Relaxed structures: RhAs3

In RhAs3, one Rh atom in 8 was replaced by Fe, Co or Ru. All runs used one cell of 32 atoms, in which the atoms and the lattice relaxed.

RhAs3 (Im-3), relaxed in r2SCAN (our DFT code):
{"group": "Im-3", "cell": {"a": 8.499}, "sites": [["As", "24g", 0, 0.3484, 0.1457], ["Rh", "8c", 0.25, 0.25, 0.25]]}

RhAs3 (Im-3), relaxed in PBEsol (VASP):
{"group": "Im-3", "cell": {"a": 8.461}, "sites": [["As", "24g", 0, 0.3479, 0.1471], ["Rh", "8c", 0.25, 0.25, 0.25]]}

RhAs3 (Im-3), relaxed in rVV10 (our DFT code):
{"group": "Im-3", "cell": {"a": 8.661}, "sites": [["As", "24g", 0, 0.3478, 0.1459], ["Rh", "8c", 0.25, 0.25, 0.25]]}

RhAs3 (Im-3), relaxed in r2SCAN+rVV10 (our DFT code):
{"group": "Im-3", "cell": {"a": 8.473}, "sites": [["As", "24g", 0, 0.3483, 0.1457], ["Rh", "8c", 0.25, 0.25, 0.25]]}

RhAs3 (Im-3), relaxed in HSE06 (our DFT code):
{"group": "Im-3", "cell": {"a": 8.449}, "sites": [["As", "24g", 0, 0.3487, 0.1458], ["Rh", "8c", 0.25, 0.25, 0.25]]}

RhAs3 (Im-3), relaxed in N12-SX (VASP):
{"group": "Im-3", "cell": {"a": 8.442}, "sites": [["As", "24g", 0, 0.3493, 0.1461], ["Rh", "8c", 0.25, 0.25, 0.25]]}

Fe substituting for Rh in RhAs3 (Im-3), 1 in 8, relaxed in r2SCAN (our DFT code):
{"group": "R-3", "cell": {"a": 11.952, "c": 14.7}, "sites": [["As", "18f", 0.0173, 0.8412, 0.0832], ["As", "18f", 0.0204, 0.835, 0.585], ["As", "18f", 0.0494, 0.4517, 0.3486], ["As", "18f", 0.0532, 0.4545, 0.8486], ["Fe", "3a", 0, 0, 0], ["Rh", "3b", 0, 0, 0.5], ["Rh", "9d", 0, 0.5, 0.5], ["Rh", "9e", 0, 0.5, 0]]}

Fe substituting for Rh in RhAs3 (Im-3), 1 in 8, relaxed in PBEsol (VASP):
{"group": "R-3", "cell": {"a": 11.894, "c": 14.639}, "sites": [["As", "18f", 0.0158, 0.8413, 0.0829], ["As", "18f", 0.0194, 0.8349, 0.5848], ["As", "18f", 0.0489, 0.4508, 0.3493], ["As", "18f", 0.0531, 0.4539, 0.8493], ["Fe", "3a", 0, 0, 0], ["Rh", "3b", 0, 0, 0.5], ["Rh", "9d", 0, 0.5, 0.5], ["Rh", "9e", 0, 0.5, 0]]}

Fe substituting for Rh in RhAs3 (Im-3), 1 in 8, relaxed in rVV10 (our DFT code):
{"group": "R-3", "cell": {"a": 12.185, "c": 14.973}, "sites": [["As", "18f", 0.0166, 0.8416, 0.0835], ["As", "18f", 0.0201, 0.8353, 0.5852], ["As", "18f", 0.0501, 0.4519, 0.3489], ["As", "18f", 0.0538, 0.4547, 0.8489], ["Fe", "3a", 0, 0, 0], ["Rh", "3b", 0, 0, 0.5], ["Rh", "9d", 0, 0.5, 0.5], ["Rh", "9e", 0, 0.5, 0]]}

Fe substituting for Rh in RhAs3 (Im-3), 1 in 8, relaxed in r2SCAN+rVV10 (our DFT code):
{"group": "R-3", "cell": {"a": 11.914, "c": 14.656}, "sites": [["As", "18f", 0.0172, 0.8413, 0.0833], ["As", "18f", 0.0204, 0.8351, 0.585], ["As", "18f", 0.0494, 0.4517, 0.3487], ["As", "18f", 0.0533, 0.4546, 0.8487], ["Fe", "3a", 0, 0, 0], ["Rh", "3b", 0, 0, 0.5], ["Rh", "9d", 0, 0.5, 0.5], ["Rh", "9e", 0, 0.5, 0]]}

Co substituting for Rh in RhAs3 (Im-3), 1 in 8, relaxed in r2SCAN (our DFT code):
{"group": "R-3", "cell": {"a": 11.957, "c": 14.7}, "sites": [["As", "18f", 0.0173, 0.84, 0.0837], ["As", "18f", 0.0199, 0.8354, 0.5853], ["As", "18f", 0.0505, 0.4523, 0.349], ["As", "18f", 0.0536, 0.4546, 0.8489], ["Co", "3a", 0, 0, 0], ["Rh", "3b", 0, 0, 0.5], ["Rh", "9d", 0, 0.5, 0.5], ["Rh", "9e", 0, 0.5, 0]]}

Co substituting for Rh in RhAs3 (Im-3), 1 in 8, relaxed in PBEsol (VASP):
{"group": "R-3", "cell": {"a": 11.899, "c": 14.634}, "sites": [["As", "18f", 0.0158, 0.8401, 0.0832], ["As", "18f", 0.0189, 0.8351, 0.585], ["As", "18f", 0.0501, 0.4514, 0.3495], ["As", "18f", 0.0535, 0.454, 0.8495], ["Co", "3a", 0, 0, 0], ["Rh", "3b", 0, 0, 0.5], ["Rh", "9d", 0, 0.5, 0.5], ["Rh", "9e", 0, 0.5, 0]]}

Co substituting for Rh in RhAs3 (Im-3), 1 in 8, relaxed in rVV10 (our DFT code):
{"group": "R-3", "cell": {"a": 12.186, "c": 14.981}, "sites": [["As", "18f", 0.0168, 0.8403, 0.0838], ["As", "18f", 0.0195, 0.8355, 0.5854], ["As", "18f", 0.051, 0.4525, 0.3493], ["As", "18f", 0.054, 0.4546, 0.8492], ["Co", "3a", 0, 0, 0], ["Rh", "3b", 0, 0, 0.5], ["Rh", "9d", 0, 0.5, 0.5], ["Rh", "9e", 0, 0.5, 0]]}

Co substituting for Rh in RhAs3 (Im-3), 1 in 8, relaxed in r2SCAN+rVV10 (our DFT code):
{"group": "R-3", "cell": {"a": 11.919, "c": 14.655}, "sites": [["As", "18f", 0.0171, 0.8401, 0.0837], ["As", "18f", 0.0198, 0.8354, 0.5853], ["As", "18f", 0.0506, 0.4523, 0.349], ["As", "18f", 0.0537, 0.4546, 0.8489], ["Co", "3a", 0, 0, 0], ["Rh", "3b", 0, 0, 0.5], ["Rh", "9d", 0, 0.5, 0.5], ["Rh", "9e", 0, 0.5, 0]]}

Co substituting for Rh in RhAs3 (Im-3), 1 in 8, relaxed in HSE06 (our DFT code):
{"group": "R-3", "cell": {"a": 11.889, "c": 14.621}, "sites": [["As", "18f", 0.0173, 0.8393, 0.0839], ["As", "18f", 0.0199, 0.8353, 0.5851], ["As", "18f", 0.0502, 0.452, 0.3489], ["As", "18f", 0.0534, 0.4544, 0.8489], ["Co", "3a", 0, 0, 0], ["Rh", "3b", 0, 0, 0.5], ["Rh", "9d", 0, 0.5, 0.5], ["Rh", "9e", 0, 0.5, 0]]}

Co substituting for Rh in RhAs3 (Im-3), 1 in 8, relaxed in N12-SX (VASP):
{"group": "R-3", "cell": {"a": 11.875, "c": 14.612}, "sites": [["As", "18f", 0.0171, 0.8393, 0.0837], ["As", "18f", 0.02, 0.835, 0.5849], ["As", "18f", 0.0494, 0.4515, 0.3488], ["As", "18f", 0.053, 0.4542, 0.8489], ["Co", "3a", 0, 0, 0], ["Rh", "3b", 0, 0, 0.5], ["Rh", "9d", 0, 0.5, 0.5], ["Rh", "9e", 0, 0.5, 0]]}

Ru substituting for Rh in RhAs3 (Im-3), 1 in 8, relaxed in r2SCAN (our DFT code):
{"group": "R-3", "cell": {"a": 12.02, "c": 14.711}, "sites": [["As", "18f", 0.0192, 0.1841, 0.0852], ["As", "18f", 0.0193, 0.183, 0.5846], ["As", "18f", 0.0514, 0.5985, 0.3486], ["As", "18f", 0.0516, 0.5986, 0.8487], ["Rh", "3a", 0, 0, 0], ["Rh", "9d", 0, 0.5, 0.5], ["Rh", "9e", 0, 0.5, 0], ["Ru", "3b", 0, 0, 0.5]]}

Ru substituting for Rh in RhAs3 (Im-3), 1 in 8, relaxed in PBEsol (VASP):
{"group": "R-3", "cell": {"a": 11.965, "c": 14.651}, "sites": [["As", "18f", 0.018, 0.1819, 0.5845], ["As", "18f", 0.0181, 0.1834, 0.0849], ["As", "18f", 0.0513, 0.5992, 0.8494], ["As", "18f", 0.0515, 0.5992, 0.3493], ["Rh", "3a", 0, 0, 0], ["Rh", "9d", 0, 0.5, 0.5], ["Rh", "9e", 0, 0.5, 0], ["Ru", "3b", 0, 0, 0.5]]}

Ru substituting for Rh in RhAs3 (Im-3), 1 in 8, relaxed in rVV10 (our DFT code):
{"group": "R-3", "cell": {"a": 12.247, "c": 14.998}, "sites": [["As", "18f", 0.0188, 0.182, 0.585], ["As", "18f", 0.0189, 0.1836, 0.0855], ["As", "18f", 0.0521, 0.5989, 0.8491], ["As", "18f", 0.0521, 0.5988, 0.349], ["Rh", "3a", 0, 0, 0], ["Rh", "9d", 0, 0.5, 0.5], ["Rh", "9e", 0, 0.5, 0], ["Ru", "3b", 0, 0, 0.5]]}

Ru substituting for Rh in RhAs3 (Im-3), 1 in 8, relaxed in r2SCAN+rVV10 (our DFT code):
{"group": "R-3", "cell": {"a": 11.984, "c": 14.666}, "sites": [["As", "18f", 0.0191, 0.184, 0.0853], ["As", "18f", 0.0193, 0.183, 0.5846], ["As", "18f", 0.0515, 0.5986, 0.3486], ["As", "18f", 0.0518, 0.5987, 0.8488], ["Rh", "3a", 0, 0, 0], ["Rh", "9d", 0, 0.5, 0.5], ["Rh", "9e", 0, 0.5, 0], ["Ru", "3b", 0, 0, 0.5]]}
